Relaxed structures: HfTiO4

In HfTiO4, every Ti atom was replaced by Si, V, Zr or Sn. Each began in the structure of HfTiO4, and the atoms and the lattice relaxed within its symmetry.

HfSiO4 (C2/m), unstable to distortion according to a learned potential, relaxed in PBEsol (VASP):
{"group": "C2/m", "cell": {"a": 12.047, "b": 3.727, "c": 6.892, "beta": 112.69}, "sites": [["Hf", "4i", 0.1237, 0, 0.4267], ["O", "4i", 0.0672, 0, 0.7007], ["O", "4i", 0.1062, 0, 0.1369], ["O", "4i", 0.1814, 0.5, 0.5056], ["O", "4i", 0.1897, 0.5, 0.9703], ["Si", "4i", 0.1586, 0, 0.9548]]}

HfZrO4 (Cm), relaxed in PBEsol (VASP):
{"group": "Cm", "cell": {"a": 13.138, "b": 3.961, "c": 6.989, "beta": 107.07}, "sites": [["Hf", "2a", 0.1014, 0, 0.7084], ["Hf", "2a", 0.3061, 0.5, 0.7093], ["O", "2a", 0.0597, 0, 0.3809], ["O", "2a", 0.1296, 0, 0.0017], ["O", "2a", 0.1434, 0.5, 0.7072], ["O", "2a", 0.2402, 0.5, 0.3583], ["O", "2a", 0.261, 0, 0.6495], ["O", "2a", 0.356, 0, 0.2909], ["O", "2a", 0.3691, 0.5, 0.9944], ["O", "2a", 0.4417, 0.5, 0.6255], ["Zr", "2a", 0.1928, 0, 0.2859], ["Zr", "2a", 0.3989, 0.5, 0.2878]]}

HfZrO4 (Cm), held on the lattice of HfTiO4, relaxed in PBEsol (VASP):
{"group": "Cm", "cell": {"a": 12.721, "b": 3.857, "c": 6.725, "beta": 107.14}, "sites": [["Hf", "2a", 0.102, 0, 0.7155], ["Hf", "2a", 0.3082, 0.5, 0.7113], ["O", "2a", 0.061, 0, 0.3891], ["O", "2a", 0.1065, 0, 0.0043], ["O", "2a", 0.1475, 0.5, 0.7333], ["O", "2a", 0.2391, 0.5, 0.3574], ["O", "2a", 0.2624, 0, 0.6506], ["O", "2a", 0.3516, 0, 0.2628], ["O", "2a", 0.3913, 0.5, 0.9924], ["O", "2a", 0.4406, 0.5, 0.6164], ["Zr", "2a", 0.1909, 0, 0.2842], ["Zr", "2a", 0.3989, 0.5, 0.2827]]}
